Crystal record: Mn4FeCoGe2 (P-4m2)

This crystal was derived from Mn2CoGe (F-43m) by making a 1 + 1 superlattice of Co and Fe (001) planes.

Method
Quantum ESPRESSO relaxed the cell in PBEsol, with GBRV 1.5 ultrasoft PBEsol pseudopotentials, cutoffs of 40 Ry for the orbitals and 320 Ry for the density, and Gaussian smearing of 0.1 eV. A copy was also relaxed with the machine-learned potential MACE-MPA-0 and r2SCAN (VASP).

Computing times, on virtual CPUs of a shared Intel Xeon server
Method | k-points | One run
PBEsol (Quantum ESPRESSO) | 10×10×7 | 4.9 min on 8 CPUs
r2SCAN (VASP) | 10×10×7 | not given
MACE-MPA-0 | n/a | under 1 s on 1 CPU
One run is the wall time to compute the 8-atom cell from scratch, at fixed geometry with those k-points, plus any analysis of its bands, orbitals and charges, which differs between methods.

The formation energy's elemental references include antiferromagnetic fcc Mn. The density of states is a broadened average over interpolated bands, and can be 20% or more from the value at the Fermi level itself. The spins were started parallel, and another order may lie lower. A review of the runs doubts the spin moment per atom, density of states and volume per atom from r2SCAN (VASP), as the run may have ended in a false, metastable or unconverged electronic or spin state.

Properties
Property | Method and value
Formation energy (eV/atom) | MACE-MPA-0 gives −0.134
Spin moment per atom (μB) | r2SCAN gives 2.13
Volume per atom (Å³) | MACE-MPA-0 gives 11.87
Bulk modulus (GPa) | MACE-MPA-0 gives 138
Density of states within 0.4 eV of E_F (states/eV per atom) | r2SCAN gives 0.50

Stability
At 0 K, MACE-MPA-0 finds no imaginary vibration in a supercell of 64 atoms.

Structure
Tetragonal, P-4m2 (No. 115), with a = 3.987 Å, c = 5.653 Å
Mn 1a (0, 0, 0), 1c (1/2, 1/2, 1/2), 2g (1/2, 0, 0.250)
Fe 1b (1/2, 1/2, 0)
Co 1d (0, 0, 1/2)
Ge 2g (0, 1/2, 0.248)